Relaxed structures: ScSb

Hydrostatic pressure was applied to ScSb. The atoms and the lattice relaxed at each pressure.

ScSb (Fm-3m), at 1.5 GPa, relaxed in r2SCAN (our DFT code):
{"group": "Fm-3m", "cell": {"a": 5.843}, "sites": [["Sb", "4b", 0, 0, 0.5], ["Sc", "4a", 0, 0, 0]]}

ScSb (Fm-3m), at 3 GPa, relaxed in r2SCAN (our DFT code):
{"group": "Fm-3m", "cell": {"a": 5.806}, "sites": [["Sb", "4b", 0, 0, 0.5], ["Sc", "4a", 0, 0, 0]]}

ScSb (Fm-3m), at 6 GPa, relaxed in PBEsol (our DFT code):
{"group": "Fm-3m", "cell": {"a": 5.666}, "sites": [["Sb", "4b", 0, 0, 0.5], ["Sc", "4a", 0, 0, 0]]}

ScSb (Fm-3m), at 6 GPa, relaxed in LDA (Quantum ESPRESSO):
{"group": "Fm-3m", "cell": {"a": 5.612}, "sites": [["Sb", "4b", 0, 0, 0.5], ["Sc", "4a", 0, 0, 0]]}

ScSb (Fm-3m), at 6 GPa, relaxed in r2SCAN (our DFT code):
{"group": "Fm-3m", "cell": {"a": 5.74}, "sites": [["Sb", "4b", 0, 0, 0.5], ["Sc", "4a", 0, 0, 0]]}
